Relaxed structures: RuB2

In RuB2, one Ru atom in 8 was replaced by Be, Si or Lu. All runs used one cell of 24 atoms, in which the atoms and the lattice relaxed.

Be substituting for Ru in RuB2 (Pmmn), 1 in 8, relaxed in r2SCAN:
{"group": "Fmm2", "cell": {"a": 9.251, "b": 11.346, "c": 8.033}, "sites": [["B", "8d", 0.0912, 0, 0.799], ["B", "8d", 0.097, 0, 0.3139], ["B", "16e", 0.0986, 0.2496, 0.8067], ["B", "16e", 0.1522, 0.119, 0.4441], ["B", "16e", 0.1524, 0.123, 0.9421], ["Be", "4a", 0, 0, 0.5568], ["Ru", "4a", 0, 0, 0.053], ["Ru", "8c", 0, 0.2468, 0.5485], ["Ru", "16e", 0.2498, 0.1245, 0.199]]}

Be substituting for Ru in RuB2 (Pmmn), 1 in 8, relaxed in PBEsol:
{"group": "Fmm2", "cell": {"a": 9.215, "b": 11.271, "c": 8.005}, "sites": [["B", "8d", 0.0917, 0, 0.7994], ["B", "8d", 0.0971, 0, 0.3129], ["B", "16e", 0.0986, 0.2498, 0.8068], ["B", "16e", 0.1517, 0.1188, 0.4441], ["B", "16e", 0.1524, 0.1231, 0.942], ["Be", "4a", 0, 0, 0.5595], ["Ru", "4a", 0, 0, 0.0538], ["Ru", "8c", 0, 0.2469, 0.5493], ["Ru", "16e", 0.2498, 0.1246, 0.1979]]}

Be substituting for Ru in RuB2 (Pmmn), 1 in 8, relaxed in r2SCAN+SOC:
{"group": "Fmm2", "cell": {"a": 9.252, "b": 11.346, "c": 8.032}, "sites": [["B", "8d", 0.0912, 0, 0.799], ["B", "8d", 0.097, 0, 0.314], ["B", "16e", 0.0986, 0.2496, 0.8067], ["B", "16e", 0.1522, 0.1191, 0.444], ["B", "16e", 0.1525, 0.123, 0.9421], ["Be", "4a", 0, 0, 0.5568], ["Ru", "4a", 0, 0, 0.053], ["Ru", "8c", 0, 0.2469, 0.5485], ["Ru", "16e", 0.2498, 0.1245, 0.199]]}

Be substituting for Ru in RuB2 (Pmmn), 1 in 8, relaxed in HSE06:
{"group": "Fmm2", "cell": {"a": 9.214, "b": 11.225, "c": 8.014}, "sites": [["B", "8d", 0.0912, 0, 0.7988], ["B", "8d", 0.0974, 0, 0.3108], ["B", "16e", 0.0991, 0.2497, 0.8061], ["B", "16e", 0.1524, 0.1175, 0.4446], ["B", "16e", 0.1524, 0.1229, 0.9429], ["Be", "4a", 0, 0, 0.56], ["Ru", "4a", 0, 0, 0.0521], ["Ru", "8c", 0, 0.2462, 0.5484], ["Ru", "16e", 0.2499, 0.1244, 0.6994]]}

Si substituting for Ru in RuB2 (Pmmn), 1 in 8, relaxed in r2SCAN:
{"group": "Fmm2", "cell": {"a": 9.263, "b": 11.526, "c": 8.0}, "sites": [["B", "8d", 0.0947, 0, 0.798], ["B", "8d", 0.0956, 0, 0.3187], ["B", "16e", 0.0988, 0.2499, 0.8081], ["B", "16e", 0.1521, 0.123, 0.4429], ["B", "16e", 0.1526, 0.1231, 0.9422], ["Ru", "4a", 0, 0, 0.0468], ["Ru", "8c", 0, 0.2461, 0.0501], ["Ru", "16e", 0.2486, 0.1261, 0.6983], ["Si", "4a", 0, 0, 0.5535]]}

Si substituting for Ru in RuB2 (Pmmn), 1 in 8, relaxed in PBEsol:
{"group": "Fmm2", "cell": {"a": 9.23, "b": 11.448, "c": 7.977}, "sites": [["B", "8d", 0.095, 0, 0.7995], ["B", "8d", 0.0961, 0, 0.3175], ["B", "16e", 0.0986, 0.2497, 0.8077], ["B", "16e", 0.1518, 0.1233, 0.4427], ["B", "16e", 0.1525, 0.1232, 0.9424], ["Ru", "4a", 0, 0, 0.0488], ["Ru", "8c", 0, 0.2465, 0.0505], ["Ru", "16e", 0.2489, 0.1256, 0.6974], ["Si", "4a", 0, 0, 0.5554]]}

Si substituting for Ru in RuB2 (Pmmn), 1 in 8, relaxed in r2SCAN+SOC:
{"group": "Fmm2", "cell": {"a": 9.261, "b": 11.529, "c": 7.998}, "sites": [["B", "8d", 0.0948, 0, 0.7981], ["B", "8d", 0.0956, 0, 0.3188], ["B", "16e", 0.0988, 0.2499, 0.8082], ["B", "16e", 0.1521, 0.123, 0.4428], ["B", "16e", 0.1526, 0.1231, 0.9422], ["Ru", "4a", 0, 0, 0.0468], ["Ru", "8c", 0, 0.2461, 0.0502], ["Ru", "16e", 0.2486, 0.1261, 0.6982], ["Si", "4a", 0, 0, 0.5535]]}

Si substituting for Ru in RuB2 (Pmmn), 1 in 8, relaxed in HSE06:
{"group": "Fmm2", "cell": {"a": 9.205, "b": 11.458, "c": 7.968}, "sites": [["B", "8d", 0.0948, 0, 0.7978], ["B", "8d", 0.0959, 0, 0.3179], ["B", "16e", 0.0995, 0.25, 0.8077], ["B", "16e", 0.152, 0.123, 0.4431], ["B", "16e", 0.1522, 0.1227, 0.9427], ["Ru", "4a", 0, 0, 0.0473], ["Ru", "8c", 0, 0.2457, 0.0505], ["Ru", "16e", 0.2482, 0.1261, 0.6982], ["Si", "4a", 0, 0, 0.5538]]}

Lu substituting for Ru in RuB2 (Pmmn), 1 in 8, relaxed in r2SCAN:
{"group": "Fmm2", "cell": {"a": 9.312, "b": 11.551, "c": 8.26}, "sites": [["B", "8d", 0.0962, 0, 0.8275], ["B", "8d", 0.1013, 0, 0.3117], ["B", "16e", 0.0974, 0.2468, 0.8027], ["B", "16e", 0.1534, 0.1238, 0.9453], ["B", "16e", 0.156, 0.1268, 0.4312], ["Lu", "4a", 0, 0, 0.5737], ["Ru", "4a", 0, 0, 0.0615], ["Ru", "8c", 0, 0.2477, 0.0423], ["Ru", "16e", 0.2475, 0.1263, 0.6962]]}

Lu substituting for Ru in RuB2 (Pmmn), 1 in 8, relaxed in PBEsol:
{"group": "Fmm2", "cell": {"a": 9.262, "b": 11.482, "c": 8.222}, "sites": [["B", "8d", 0.0968, 0, 0.8268], ["B", "8d", 0.1011, 0, 0.3115], ["B", "16e", 0.0976, 0.247, 0.8029], ["B", "16e", 0.1532, 0.1239, 0.9452], ["B", "16e", 0.1553, 0.1269, 0.4318], ["Lu", "4a", 0, 0, 0.5737], ["Ru", "4a", 0, 0, 0.0619], ["Ru", "8c", 0, 0.2474, 0.0439], ["Ru", "16e", 0.2477, 0.1261, 0.6951]]}

Lu substituting for Ru in RuB2 (Pmmn), 1 in 8, relaxed in r2SCAN+SOC:
{"group": "Fmm2", "cell": {"a": 9.316, "b": 11.543, "c": 8.257}, "sites": [["B", "8d", 0.0961, 0, 0.8273], ["B", "8d", 0.1012, 0, 0.3117], ["B", "16e", 0.0973, 0.2468, 0.8027], ["B", "16e", 0.1533, 0.1238, 0.9452], ["B", "16e", 0.1561, 0.1268, 0.4315], ["Lu", "4a", 0, 0, 0.5736], ["Ru", "4a", 0, 0, 0.0615], ["Ru", "8c", 0, 0.2478, 0.0421], ["Ru", "16e", 0.2476, 0.126, 0.6963]]}

Lu substituting for Ru in RuB2 (Pmmn), 1 in 8, relaxed in HSE06:
{"group": "Fmm2", "cell": {"a": 9.261, "b": 11.475, "c": 8.243}, "sites": [["B", "8d", 0.0964, 0, 0.8278], ["B", "8d", 0.1016, 0, 0.3102], ["B", "16e", 0.098, 0.2465, 0.8018], ["B", "16e", 0.1531, 0.1234, 0.9464], ["B", "16e", 0.156, 0.1271, 0.4312], ["Lu", "4a", 0, 0, 0.5749], ["Ru", "4a", 0, 0, 0.0615], ["Ru", "8c", 0, 0.2476, 0.0422], ["Ru", "16e", 0.2475, 0.1261, 0.6965]]}
